Y3TiN4 (Cmmm)

Y3TiN4 was modelled from Y3ZrN4 (Cmmm) by replacing Zr by Ti.

We optimised the atoms and lattice with plane-wave r2SCAN in our DFT code, keeping the symmetry. For comparison we relaxed it with PBEsol (our DFT code) and the machine-learned potential PET-OMat-S.

Computing times, on virtual CPUs of a shared AMD EPYC server
Method | k-points | One run
r2SCAN (our DFT code) | 7×7×11 | 43 s on 1 CPU
PBEsol (our DFT code) | 7×7×11 | 31 s on 1 CPU
r2SCAN+rVV10 (VASP) | 7×7×11 | not given
r2SCAN-L (VASP) | 7×7×11 | not given
HSE06 (our DFT code) | 6×6×9 | 40 s on 4 CPUs
PET-OMat-S | n/a | under 1 s on 1 CPU
PBEsol+DMFT (w2dynamics) | 10×6×6 | not given
One run is the wall time to compute the 8-atom cell from scratch, at fixed geometry with those k-points, plus any analysis of its bands, orbitals and charges, which differs between methods. DMFT's k-points and times are for primitive cells, which can have fewer atoms, and one run covers its bands and all the iterations of its loop.

The density of states is a broadened average over interpolated bands, and can be 20% or more from the value at the Fermi level itself.

The crystal is orthorhombic (Cmmm). Its primitive cell in extended XYZ format, in Å:
8
Lattice="3.35 -4.7087 0 3.35 4.7087 0 0 0 3.3396" pbc="T T T"
N 1.805 0 1.67
N 4.895 0 1.67
N 3.35 -2.228 0
N 3.35 2.228 0
Y 0 0 0
Y 1.675 2.354 1.67
Y 1.675 -2.354 1.67
Ti 3.35 0 0

Formation energy (eV/atom): r2SCAN gives −1.845, PBEsol gives −1.760, PET-OMat-S gives −1.681
Volume per atom (Å³): r2SCAN gives 13.17, PBEsol gives 12.85, PET-OMat-S gives 13.26
Bulk modulus (GPa): PBEsol gives 194, PET-OMat-S gives 172
Density of states at E_F (states/eV per atom): r2SCAN gives 0.20, PBEsol gives 0.19
Shear modulus (GPa): PBEsol gives 141, PET-OMat-S gives 126
Debye temperature from elasticity (K): PBEsol gives 682, PET-OMat-S gives 648
Highest phonon at Γ (cm⁻¹): PBEsol gives 627, PET-OMat-S gives 606

It has no band gap in r2SCAN, and the states at the Fermi level are mainly Ti d and Y d. It has none in HSE06 either. Dynamical mean-field theory (PBEsol+DMFT in w2dynamics; U = 4.6 eV and J = 0.57 eV on Ti d; a static U of 6 eV on N p) describes the paramagnet at 600 K. Such results depend on U and J, and some true Mott insulators stay metals. The paramagnet is a Fermi liquid. It has a mass enhancement of 1.1 and no large unscreened d moment.

At 0 K, PBEsol finds an imaginary vibration in a supercell of 128 atoms, which may only come from too few k-points, though PBEsol in the program VASP finds no imaginary vibration at the zone centre.